Relaxed structures: Sn3Si2

In Sn3Si2, a fraction x of the Si atoms was replaced by Ge. Every composition used one cell of 10 atoms with 4 of these sites, and the atoms and the lattice relaxed.

Sn3Si2 (Imm2), relaxed in r2SCAN (VASP):
{"group": "Imm2", "cell": {"a": 4.306, "b": 21.707, "c": 6.062}, "sites": [["Si", "2a", 0, 0, 0.7846], ["Si", "2b", 0, 0.5, 0.4902], ["Si", "4d", 0, 0.4156, 0.7398], ["Sn", "4d", 0, 0.0881, 0.4872], ["Sn", "4d", 0, 0.1975, 0.7374], ["Sn", "4d", 0, 0.3123, 0.5233]]}

Sn3Si2 (Imm2), relaxed in PBEsol (GPAW):
{"group": "Imm2", "cell": {"a": 4.286, "b": 21.592, "c": 6.03}, "sites": [["Si", "2a", 0, 0, 0.4873], ["Si", "2b", 0, 0.5, 0.7869], ["Si", "4d", 0, 0.0839, 0.7406], ["Sn", "4d", 0, 0.1874, 0.5241], ["Sn", "4d", 0, 0.3024, 0.7357], ["Sn", "4d", 0, 0.4123, 0.4875]]}

Sn6Si3Ge (Cm), relaxed in r2SCAN (VASP):
{"group": "Cm", "cell": {"a": 22.63, "b": 4.322, "c": 6.088, "beta": 105.53}, "sites": [["Ge", "2a", 0.4157, 0, 0.6755], ["Si", "2a", 0.001, 0, 0.2171], ["Si", "2a", 0.0018, 0.5, 0.014], ["Si", "2a", 0.0851, 0.5, 0.8462], ["Sn", "2a", 0.088, 0, 0.6032], ["Sn", "2a", 0.1878, 0.5, 0.1661], ["Sn", "2a", 0.1966, 0, 0.4591], ["Sn", "2a", 0.3018, 0.5, 0.0636], ["Sn", "2a", 0.3105, 0, 0.7883], ["Sn", "2a", 0.4116, 0.5, 0.417]]}

Sn6Si3Ge (Cm), relaxed in PBEsol (GPAW):
{"group": "Cm", "cell": {"a": 22.517, "b": 4.302, "c": 6.058, "beta": 105.53}, "sites": [["Ge", "2a", 0.4161, 0, 0.6751], ["Si", "2a", 0.0011, 0, 0.2149], ["Si", "2a", 0.002, 0.5, 0.0173], ["Si", "2a", 0.0848, 0.5, 0.8451], ["Sn", "2a", 0.0876, 0, 0.6026], ["Sn", "2a", 0.1875, 0.5, 0.1652], ["Sn", "2a", 0.1965, 0, 0.4607], ["Sn", "2a", 0.3017, 0.5, 0.065], ["Sn", "2a", 0.3108, 0, 0.7875], ["Sn", "2a", 0.412, 0.5, 0.4166]]}

Sn3SiGe (Imm2), relaxed in PBEsol (GPAW):
{"group": "Imm2", "cell": {"a": 4.318, "b": 21.805, "c": 6.088}, "sites": [["Ge", "4d", 0, 0.0849, 0.2599], ["Si", "2a", 0, 0, 0.5175], ["Si", "2b", 0, 0.5, 0.2146], ["Sn", "4d", 0, 0.1894, 0.4786], ["Sn", "4d", 0, 0.3027, 0.2633], ["Sn", "4d", 0, 0.412, 0.5071]]}

Sn6SiGe3 (Imm2), relaxed in r2SCAN (VASP):
{"group": "Imm2", "cell": {"a": 4.364, "b": 21.957, "c": 6.15}, "sites": [["Ge", "2a", 0, 0, 0.2167], ["Ge", "4d", 0, 0.414, 0.2598], ["Si", "2b", 0, 0.5, 0.5066], ["Sn", "4d", 0, 0.0901, 0.51], ["Sn", "4d", 0, 0.1981, 0.2613], ["Sn", "4d", 0, 0.3105, 0.4823]]}

Sn6SiGe3 (Imm2), relaxed in PBEsol (GPAW):
{"group": "Imm2", "cell": {"a": 4.342, "b": 21.868, "c": 6.129}, "sites": [["Ge", "2a", 0, 0, 0.7842], ["Ge", "4d", 0, 0.4141, 0.7409], ["Si", "2b", 0, 0.5, 0.4913], ["Sn", "4d", 0, 0.0899, 0.4907], ["Sn", "4d", 0, 0.1982, 0.7373], ["Sn", "4d", 0, 0.3107, 0.5183]]}

Sn3Ge2 (Imm2), relaxed in r2SCAN (VASP):
{"group": "Imm2", "cell": {"a": 4.392, "b": 22.052, "c": 6.188}, "sites": [["Ge", "2a", 0, 0, 0.4916], ["Ge", "2b", 0, 0.5, 0.7737], ["Ge", "4d", 0, 0.088, 0.743], ["Sn", "4d", 0, 0.1905, 0.5181], ["Sn", "4d", 0, 0.3019, 0.7418], ["Sn", "4d", 0, 0.4088, 0.4895]]}

Sn3Ge2 (Imm2), relaxed in PBEsol (GPAW):
{"group": "Imm2", "cell": {"a": 4.369, "b": 21.962, "c": 6.17}, "sites": [["Ge", "2a", 0, 0, 0.7742], ["Ge", "2b", 0, 0.5, 0.4903], ["Ge", "4d", 0, 0.412, 0.7435], ["Sn", "4d", 0, 0.0911, 0.49], ["Sn", "4d", 0, 0.1981, 0.7407], ["Sn", "4d", 0, 0.3095, 0.5186]]}
